Computed properties of BaSrPF (P4/nmm)

BaSrPF was derived from BaCaAsF (P4/nmm) by replacing As by Bi, then replacing Ca by Sr, then replacing Bi by P.

How was it computed?
r2SCAN: meta-GGA DFT (our DFT code), gave the structure
HSE06: hybrid DFT (our DFT code), at the r2SCAN geometry
PBEsol: plane-wave DFT (our DFT code), relaxed for itself
PET-MAD-S 1.6: machine-learned potential, relaxed for itself

Computing times, on virtual CPUs of a shared AMD EPYC server
Method | k-points | One run
r2SCAN (our DFT code) | 5×5×3 | 30 s on 1 CPU
PBEsol (our DFT code) | 5×5×3 | 13 s on 1 CPU
r2SCAN+D4 (our DFT code) | 5×5×3 | 11 s on 1 CPU
r2SCANh (VASP) | 3×3×2 | not given
HSE06 (our DFT code) | 3×3×2 | 38 s on 1 CPU
PET-MAD-S 1.6 | n/a | under 1 s on 1 CPU
One run is the wall time to compute the 8-atom cell from scratch, at fixed geometry with those k-points, plus any analysis of its bands, orbitals and charges, which differs between methods.

The formation energy's elemental references include orthorhombic P.

Where are the atoms?
The crystal is tetragonal (P4/nmm). Its primitive cell in extended XYZ format, in Å:
8
Lattice="5.152 0 0 0 5.152 0 0 0 8.3921" pbc="T T T"
F 0 0 4.196
F 2.576 2.576 4.196
Sr 0 0 0
Sr 2.576 2.576 0
P 2.576 0 6.817
P 0 2.576 1.576
Ba 2.576 0 3.468
Ba 0 2.576 4.924

Ba has 4 F at 2.68 and 1 P at 3.35 Å; Sr has 4 P at 3.02 Å.

What does the calculation predict?
Property | Method and value
Band gap (eV) | r2SCAN gives 1.70, HSE06 gives 2.05, PBEsol gives 1.31
Formation energy (eV/atom) | r2SCAN gives −2.222, PBEsol gives −1.992, PET-MAD-S 1.6 gives −2.259
Volume per atom (Å³) | r2SCAN gives 27.84, PBEsol gives 26.73, PET-MAD-S 1.6 gives 27.69
Bulk modulus (GPa) | PET-MAD-S 1.6 gives 36
Harmonic-mean electron mass (m_e) | r2SCAN gives 0.688, PBEsol gives 0.769
Harmonic-mean hole mass (m_e) | r2SCAN gives 1.31, PBEsol gives 1.19

In r2SCAN the gap is indirect; the valence edge is mainly P p.

What is known of its stability?
At 0 K, r2SCAN finds no imaginary vibration at the zone centre, though PBEsol finds almost no stiffness against one strain.